Relaxed structures: ScInN2

One point defect at a time was put into strained ScInN2: N vacancy (next to 3 In and 1 Sc); Sc vacancy; In vacancy. The perfect cell has 36 atoms. Its lattice was held, and the atoms relaxed.

ScInN2 (P3m1), under -2% of biaxial strain in the (0001) plane, relaxed in PBEsol:
{"group": "P3m1", "cell": {"a": 3.465, "c": 5.584}, "sites": [["In", "1c", "2/3", "1/3", 0.003], ["N", "1a", 0, 0, 0.8697], ["N", "1c", "2/3", "1/3", 0.3914], ["Sc", "1a", 0, 0, 0.496]]}

A neutral N vacancy (next to 3 In and 1 Sc) in ScInN2 (P3m1), under -2% of biaxial strain in the (0001) plane, 36-atom cell, relaxed in PBEsol:
{"group": "R3m", "cell": {"a": 10.395, "c": 16.751}, "sites": [["In", "9b", 0.1038, 0.2075, 0.3328], ["In", "9b", 0.1106, 0.5553, 0.6668], ["In", "9b", 0.111, 0.5555, 0.3345], ["N", "3a", 0, 0, 0.6241], ["N", "3a", 0, 0, 0.9565], ["N", "9b", 0.1093, 0.2185, 0.1308], ["N", "9b", 0.1107, 0.5553, 0.4643], ["N", "9b", 0.111, 0.2219, 0.4633], ["N", "18c", 0.0013, 0.3314, 0.2904], ["Sc", "3a", 0, 0, 0.1659], ["Sc", "3a", 0, 0, 0.4996], ["Sc", "3a", 0, 0, 0.8321], ["Sc", "18c", 0.0001, 0.333, 0.1653]]}

A neutral Sc vacancy in ScInN2 (P3m1), under -2% of biaxial strain in the (0001) plane, 36-atom cell, spin-polarized, relaxed in PBEsol:
{"group": "R3m", "cell": {"a": 10.395, "c": 16.751}, "sites": [["In", "9b", 0.1036, 0.5518, 0.0007], ["In", "9b", 0.1094, 0.2187, 0.0021], ["In", "9b", 0.1107, 0.2213, 0.6657], ["N", "3a", 0, 0, 0.3154], ["N", "3a", 0, 0, 0.6197], ["N", "3a", 0, 0, 0.9548], ["N", "9b", 0.0913, 0.5457, 0.7939], ["N", "9b", 0.1078, 0.5539, 0.1311], ["N", "9b", 0.11, 0.2199, 0.7948], ["N", "18c", 0.0019, 0.3351, 0.6232], ["Sc", "3a", 0, 0, 0.4945], ["Sc", "3a", 0, 0, 0.8303], ["Sc", "18c", 0.0015, 0.331, 0.8326]]}

A neutral In vacancy in ScInN2 (P3m1), under -2% of biaxial strain in the (0001) plane, 36-atom cell, spin-polarized, relaxed in PBEsol:
{"group": "R3m", "cell": {"a": 10.395, "c": 16.751}, "sites": [["In", "3a", 0, 0, 0.4444], ["In", "3a", 0, 0, 0.776], ["In", "18c", 0.0003, 0.3364, 0.7801], ["N", "3a", 0, 0, 0.2521], ["N", "3a", 0, 0, 0.5751], ["N", "3a", 0, 0, 0.9048], ["N", "9b", 0.2141, 0.4282, 0.7306], ["N", "9b", 0.2211, 0.4423, 0.4023], ["N", "9b", 0.2222, 0.4444, 0.0675], ["N", "18c", 0.0001, 0.3324, 0.5751], ["Sc", "9b", 0.2202, 0.1101, 0.9409], ["Sc", "9b", 0.2221, 0.4441, 0.9425], ["Sc", "9b", 0.2222, 0.4444, 0.2774]]}
